Relaxed structures: LaNbPO

Films of LaNbPO with (100) faces were cut to different thicknesses. Each has the bulk's composition, and bare surfaces. Indices refer to the conventional cell of the ordered crystal (P4/nmm). The in-plane lattice was held at the bulk's, and all atoms relaxed.

LaNbPO (P4/nmm), relaxed in PBEsol:
{"group": "P4/nmm", "origin": 2, "cell": {"a": 4.0, "c": 9.144}, "sites": [["La", "2c", 0.25, 0.25, 0.6344], ["Nb", "2a", 0.25, 0.75, 0], ["O", "2b", 0.25, 0.75, 0.5], ["P", "2c", 0.25, 0.25, 0.1746]]}

The (100) surface of LaNbPO (P4/nmm), 6.0 Å film, relaxed in r2SCAN:
12
Lattice="4.0474 0 0 0 9.2649 0 0 0 17.0001" pbc="T T F"
P 0 1.521 6.546
O 2.024 4.801 6.471
La 0 5.795 6.561
Nb 2.024 0.149 6.721
La 2.024 3.373 8.5
O 0 4.573 8.5
P 2.024 7.528 8.5
Nb 0 9.179 8.5
Nb 2.024 0.149 10.279
La 0 5.795 10.439
P 0 1.521 10.454
O 2.024 4.801 10.529

The (100) surface of LaNbPO (P4/nmm), 6.0 Å film, relaxed in PBEsol:
12
Lattice="4 0 0 0 9.1437 0 0 0 17.0001" pbc="T T F"
O 2 4.737 6.489
P 0 1.525 6.563
La 0 5.741 6.588
Nb 2 0.122 6.71
La 2 3.309 8.5
O 0 4.517 8.5
P 2 7.41 8.5
Nb 0 9.059 8.5
Nb 2 0.122 10.29
P 0 1.525 10.437
La 0 5.741 10.412
O 2 4.737 10.511

The (100) surface of LaNbPO (P4/nmm), 8.0 Å film, relaxed in r2SCAN:
16
Lattice="4.0474 0 0 0 9.2649 0 0 0 19.0002" pbc="T T F"
O 2.024 4.863 6.439
P 0 1.491 6.523
La 0 5.885 6.589
Nb 2.024 0.187 6.761
La 2.024 3.425 8.389
O 0 4.629 8.477
P 2.024 7.57 8.464
Nb 0 9.252 8.613
Nb 2.024 0.012 10.387
P 0 1.695 10.536
O 2.024 4.636 10.523
La 0 5.84 10.612
Nb 0 9.078 12.239
La 2.024 3.38 12.411
P 2.024 7.773 12.477
O 0 4.402 12.561

The (100) surface of LaNbPO (P4/nmm), 8.0 Å film, relaxed in PBEsol:
16
Lattice="4 0 0 0 9.1437 0 0 0 19.0002" pbc="T T F"
O 2 4.804 6.464
P 0 1.494 6.56
La 0 5.833 6.628
Nb 2 0.165 6.776
La 2 3.367 8.398
O 0 4.574 8.49
P 2 7.445 8.486
Nb 0 9.116 8.618
Nb 2 0.028 10.382
P 0 1.699 10.514
O 2 4.57 10.51
La 0 5.776 10.602
Nb 0 8.979 12.225
La 2 3.311 12.372
P 2 7.65 12.44
O 0 4.34 12.536

The (100) surface of LaNbPO (P4/nmm), 10.0 Å film, relaxed in r2SCAN:
20
Lattice="4.0474 0 0 0 9.2649 0 0 0 21.0002" pbc="T T F"
O 2.024 4.838 6.408
P 0 1.44 6.571
La 0 5.838 6.559
Nb 2.024 0.145 6.809
La 2.024 3.393 8.427
O 0 4.595 8.43
P 2.024 7.543 8.512
Nb 0 9.226 8.684
Nb 2.024 0.026 10.5
P 0 1.743 10.5
O 2.024 4.597 10.5
La 0 5.842 10.5
Nb 0 9.226 12.317
P 2.024 7.543 12.488
La 2.024 3.393 12.573
O 0 4.595 12.57
Nb 2.024 0.145 14.191
P 0 1.44 14.43
La 0 5.838 14.441
O 2.024 4.838 14.593

The (100) surface of LaNbPO (P4/nmm), 10.0 Å film, relaxed in PBEsol:
20
Lattice="4 0 0 0 9.1437 0 0 0 21.0002" pbc="T T F"
O 2 4.781 6.449
P 0 1.453 6.621
La 0 5.789 6.61
Nb 2 0.109 6.796
La 2 3.334 8.445
O 0 4.539 8.455
P 2 7.43 8.538
Nb 0 9.101 8.677
Nb 2 0.018 10.5
P 0 1.726 10.5
O 2 4.528 10.5
La 0 5.774 10.5
Nb 0 9.101 12.323
O 0 4.539 12.545
P 2 7.43 12.462
La 2 3.334 12.556
Nb 2 0.109 14.204
P 0 1.453 14.379
La 0 5.789 14.39
O 2 4.781 14.552

The (100) surface of LaNbPO (P4/nmm), 12.0 Å film, relaxed in r2SCAN:
24
Lattice="4.0474 0 0 0 9.2649 0 0 0 23.0003" pbc="T T F"
O 2.024 4.89 6.397
P 0 1.476 6.569
La 0 5.889 6.556
Nb 2.024 0.159 6.792
La 2.024 3.439 8.4
O 0 4.638 8.414
P 2.024 7.611 8.526
Nb 0 0.026 8.689
O 2.024 4.624 10.451
La 0 5.871 10.528
Nb 2.024 0.018 10.557
P 0 1.734 10.551
P 2.024 7.531 12.449
Nb 0 9.247 12.443
La 2.024 3.394 12.472
O 0 4.641 12.549
Nb 2.024 9.239 14.311
P 0 1.653 14.474
O 2.024 4.627 14.586
La 0 5.826 14.6
Nb 0 9.106 16.209
La 2.024 3.376 16.444
P 2.024 7.789 16.431
O 0 4.375 16.603

The (100) surface of LaNbPO (P4/nmm), 12.0 Å film, relaxed in PBEsol:
24
Lattice="4 0 0 0 9.1437 0 0 0 23.0003" pbc="T T F"
O 2 4.835 6.45
P 0 1.486 6.63
La 0 5.844 6.621
Nb 2 0.14 6.808
La 2 3.382 8.429
O 0 4.58 8.451
P 2 7.491 8.564
Nb 0 0.01 8.701
O 2 4.562 10.462
La 0 5.807 10.539
Nb 2 0.028 10.561
P 0 1.723 10.557
P 2 7.421 12.444
Nb 0 9.116 12.44
La 2 3.336 12.461
O 0 4.582 12.538
Nb 2 9.134 14.299
P 0 1.652 14.436
O 2 4.564 14.549
La 0 5.762 14.571
Nb 0 9.004 16.192
La 2 3.3 16.379
P 2 7.658 16.371
O 0 4.309 16.551
